Relaxed structures: MnFeNi2

Films of MnFeNi2 with (110) faces were cut to different thicknesses. Each has the bulk's composition, and bare surfaces. Indices refer to the conventional cell of the ordered crystal (Pmmm). On the tetragonal axes of the simpler crystal in which Mn and Fe aren't told apart, (110) is of the type {101}. The in-plane lattice was held at the bulk's, and all atoms relaxed.

MnFeNi2 (Pmmm), spin-polarized, relaxed in PBE (VASP):
{"group": "Pmmm", "cell": {"a": 2.626, "b": 3.431, "c": 5.256}, "sites": [["Fe", "1c", 0, 0, 0.5], ["Mn", "1a", 0, 0, 0], ["Ni", "2t", 0.5, 0.5, 0.2548]]}

The (110) surface of MnFeNi2 (Pmmm), 4.2 Å film, spin-polarized, relaxed in PBE (VASP):
8
Lattice="5.2562 0 0 0 4.3206 0 0 0 15.0841" pbc="T T F"
Mn 0 3.018 6.306
Fe 2.628 3.018 6.458
Ni 1.331 0.858 6.668
Ni 3.925 0.858 6.668
Ni 1.331 3.018 8.416
Ni 3.925 3.018 8.416
Fe 2.628 0.858 8.626
Mn 0 0.858 8.778

The (110) surface of MnFeNi2 (Pmmm), 6.3 Å film, spin-polarized, relaxed in PBE (VASP):
12
Lattice="5.2562 0 0 0 4.3206 0 0 0 17.1682" pbc="T T F"
Mn 0 2.825 6.337
Ni 1.343 0.637 6.572
Ni 3.914 0.637 6.572
Fe 2.628 2.788 6.625
Mn 0 1.144 8.584
Fe 2.628 1.144 8.584
Ni 1.298 3.304 8.584
Ni 3.958 3.304 8.584
Fe 2.628 3.82 10.544
Ni 1.343 1.65 10.596
Ni 3.914 1.65 10.596
Mn 0 3.782 10.831

The (110) surface of MnFeNi2 (Pmmm), 8.3 Å film, spin-polarized, relaxed in PBE (VASP):
16
Lattice="5.2562 0 0 0 4.3206 0 0 0 19.2522" pbc="T T F"
Mn 0 3.317 6.307
Fe 2.628 3.311 6.469
Ni 1.365 1.151 6.641
Ni 3.891 1.151 6.641
Ni 1.328 3.289 8.476
Ni 3.928 3.289 8.476
Mn 0 1.19 8.625
Fe 2.628 1.151 8.715
Fe 2.628 3.868 10.537
Mn 0 3.829 10.627
Ni 1.328 1.731 10.776
Ni 3.928 1.731 10.776
Ni 1.365 3.868 12.612
Ni 3.891 3.868 12.612
Fe 2.628 1.708 12.784
Mn 0 1.702 12.946
